Trigonal InGa3S6 from first principles

This crystal was derived from In2S3 (R-3c) by replacing 75% of the In by Ga in an ordered pattern.

We optimised the atoms and lattice with plane-wave PBE in our DFT code, keeping the symmetry. We then ran the hybrid HSE06@PBE (GPAW) on the result. For comparison we relaxed it with the machine-learned potential PET-OMat-S.

Computing times, on virtual CPUs of a shared Intel Xeon (Granite Rapids) server
Method | k-points | One run
PBE (our DFT code) | 5×5×5 | 64 s on 1 CPU
HSE06@PBE (GPAW) | 3×3×3 | not given
PET-OMat-S | n/a | under 1 s on 1 CPU
One run is the wall time to compute the 10-atom cell from scratch, at fixed geometry with those k-points, plus any analysis of its bands, orbitals and charges, which differs between methods.

The HSE06@PBE k-mesh misses a band edge, which was reached by a step of 0.12 eV along the PBE bands. The formation energy's elemental references include the S8 molecule.

Property | PBE | HSE06@PBE | PET-OMat-S
Band gap (eV) | 0.21 | 1.03 | n/a
Formation energy (eV/atom) | −0.499 | n/a | −0.478
Volume per atom (Å³) | 19.75 | n/a | 19.78
Bulk modulus (GPa) | 78 | n/a | 76
Shear modulus (GPa) | 23 | n/a | 22
Debye temperature from elasticity (K) | 287 | n/a | 278

At 0 K, PBE finds no imaginary vibration at the zone centre. Its PBE energy of mixing from In2S3 and Ga2S3 in the R-3c structure is +11 meV/atom.

data_InGa3S6
_symmetry_space_group_name_H-M 'R3'
_symmetry_Int_Tables_number 146
_cell_length_a 6.326
_cell_length_b 6.326
_cell_length_c 17.097
_cell_angle_alpha 90
_cell_angle_beta 90
_cell_angle_gamma 120
loop_
_atom_site_label
_atom_site_fract_x
_atom_site_fract_y
_atom_site_fract_z
S1 0.3636 0.3109 0.085
S2 0.0024 0.3091 0.2482
Ga1 0 0 0.6413
Ga2 0 0 0.8516
In1 0 0 0.3593
Ga3 0 0 0.1482

In has 6 S at 2.56 to 2.72 Å; Ga has 6 S at 2.41 to 2.64 Å.